Relaxed structures: ScTiNi

Films of ScTiNi with (10-10) faces were cut to different thicknesses. Each has the bulk's composition, and bare surfaces. Indices refer to the conventional cell of the ordered crystal (P-62m). The in-plane lattice was held at the bulk's, and all atoms relaxed.

ScTiNi (P-62m), relaxed in PBEsol:
{"group": "P-62m", "cell": {"a": 6.271, "c": 4.314}, "sites": [["Ni", "1a", 0, 0, 0], ["Ni", "2d", "1/3", "2/3", 0.5], ["Sc", "3f", 0, 0.5877, 0], ["Ti", "3g", 0, 0.2584, 0.5]]}

The (10-10) surface of ScTiNi (P-62m), 3.6 Å film, spin-polarized, relaxed in PBEsol:
6
Lattice="6.2707 0 0 0 4.3144 0 0 0 15.6239" pbc="T T F"
Ti 1.246 2.157 6.238
Sc 4.672 0 7.256
Ni 3.006 2.157 7.646
Ni 6.141 2.157 7.978
Sc 1.536 0 8.368
Ti 4.381 2.157 9.386

The (10-10) surface of ScTiNi (P-62m), 9.1 Å film, relaxed in PBEsol:
15
Lattice="6.2707 0 0 0 4.3144 0 0 0 21.0549" pbc="T T F"
Ti 0.798 2.157 6.621
Ni 3.17 2.157 7.037
Sc 4.911 0 7.28
Sc 1.865 0 8.249
Ni 0.003 2.157 8.715
Ti 3.95 2.157 9.132
Ni 3.123 0 10.527
Sc 5.742 0 10.527
Ti 1.536 2.157 10.527
Ti 3.95 2.157 11.923
Ni 0.003 2.157 12.34
Sc 1.865 0 12.806
Sc 4.911 0 13.775
Ni 3.17 2.157 14.018
Ti 0.798 2.157 14.434

The (10-10) surface of ScTiNi (P-62m), 14.5 Å film, relaxed in PBEsol:
24
Lattice="6.2707 0 0 0 4.3144 0 0 0 26.4858" pbc="T T F"
Ti 0.849 2.157 6.598
Ni 3.194 2.157 7.069
Sc 4.929 0 7.299
Sc 1.881 0 8.256
Ni 6.266 2.157 8.673
Ti 3.952 2.157 9.172
Sc 5.722 0 10.518
Ti 1.518 2.157 10.503
Ni 3.122 0 10.568
Ti 3.916 2.157 11.978
Ni 6.251 2.157 12.287
Sc 1.814 0 12.764
Sc 4.95 0 13.722
Ni 3.115 2.157 14.199
Ti 0.78 2.157 14.508
Ni 6.257 0 15.918
Sc 2.586 0 15.968
Ti 4.653 2.157 15.983
Ti 0.817 2.157 17.313
Ni 3.131 2.157 17.813
Sc 5.016 0 18.229
Sc 1.793 0 19.186
Ni 0.058 2.157 19.417
Ti 3.984 2.157 19.888
